Relaxed structures: VIr8

One point defect at a time was put into VIr8: Ir vacancy (next to 10 Ir and 2 V); V-on-Ir antisite (next to 11 Ir and 1 V). The perfect cell has 27 atoms. Its lattice was held, and the atoms relaxed.

VIr8 (I4/mmm), relaxed in PBEsol:
{"group": "I4/mmm", "cell": {"a": 8.095, "c": 3.812}, "sites": [["Ir", "8h", 0.1628, 0.1628, 0.5], ["Ir", "8i", 0, 0.3302, 0], ["V", "2a", 0, 0, 0]]}

A neutral Ir vacancy (next to 10 Ir and 2 V) in VIr8 (I4/mmm), 27-atom cell, relaxed in r2SCAN:
{"group": "Fmm2", "cell": {"a": 11.477, "b": 11.494, "c": 11.494}, "sites": [["Ir", "4a", 0, 0, 0.3403], ["Ir", "8c", 0, 0.1628, 0.5035], ["Ir", "8c", 0, 0.1664, 0.1652], ["Ir", "8c", 0, 0.1684, 0.8357], ["Ir", "8d", 0.1638, 0, 0.8334], ["Ir", "8d", 0.1685, 0, 0.1629], ["Ir", "16e", 0.1654, 0.166, 0.6656], ["Ir", "16e", 0.1666, 0.1619, 0.999], ["Ir", "16e", 0.1673, 0.1643, 0.3356], ["V", "4a", 0, 0, 0.9991], ["V", "8d", 0.1695, 0, 0.4978]]}

A neutral Ir vacancy (next to 10 Ir and 2 V) in VIr8 (I4/mmm), 27-atom cell, relaxed in PBEsol:
{"group": "Fmm2", "cell": {"a": 11.435, "b": 11.447, "c": 11.447}, "sites": [["Ir", "4a", 0, 0, 0.3398], ["Ir", "8c", 0, 0.1629, 0.5033], ["Ir", "8c", 0, 0.1664, 0.1653], ["Ir", "8c", 0, 0.1678, 0.8355], ["Ir", "8d", 0.1642, 0, 0.8337], ["Ir", "8d", 0.1684, 0, 0.1632], ["Ir", "16e", 0.1653, 0.1657, 0.6656], ["Ir", "16e", 0.1666, 0.1623, 0.9991], ["Ir", "16e", 0.1672, 0.1645, 0.3355], ["V", "4a", 0, 0, 0.9991], ["V", "8d", 0.1696, 0, 0.4978]]}

A neutral V-on-Ir antisite (next to 11 Ir and 1 V) in VIr8 (I4/mmm), 27-atom cell, relaxed in r2SCAN:
{"group": "Imm2", "cell": {"a": 8.127, "b": 11.477, "c": 8.127}, "sites": [["Ir", "2a", 0, 0, 0.3336], ["Ir", "4c", 0.1623, 0.5, 0.8389], ["Ir", "4c", 0.165, 0.5, 0.1629], ["Ir", "4c", 0.1698, 0.5, 0.5012], ["Ir", "4d", 0, 0.3307, 0.6719], ["Ir", "4d", 0, 0.3341, 0.33], ["Ir", "8e", 0.1614, 0.1607, 0.8338], ["Ir", "8e", 0.1626, 0.1665, 0.1625], ["Ir", "8e", 0.1684, 0.1659, 0.5012], ["V", "2a", 0, 0, 0.0064], ["V", "2a", 0, 0, 0.6583], ["V", "4d", 0, 0.3319, 0.0008]]}

A neutral V-on-Ir antisite (next to 11 Ir and 1 V) in VIr8 (I4/mmm), 27-atom cell, relaxed in PBEsol:
{"group": "Imm2", "cell": {"a": 8.095, "b": 11.435, "c": 8.095}, "sites": [["Ir", "2a", 0, 0, 0.3336], ["Ir", "4c", 0.1628, 0.5, 0.8385], ["Ir", "4c", 0.1657, 0.5, 0.1632], ["Ir", "4c", 0.1702, 0.5, 0.501], ["Ir", "4d", 0, 0.3311, 0.6715], ["Ir", "4d", 0, 0.3343, 0.3301], ["Ir", "8e", 0.1617, 0.1616, 0.8339], ["Ir", "8e", 0.1629, 0.1667, 0.1629], ["Ir", "8e", 0.1683, 0.166, 0.5011], ["V", "2a", 0, 0, 0.0056], ["V", "2a", 0, 0, 0.6595], ["V", "4d", 0, 0.3321, 0.0007]]}
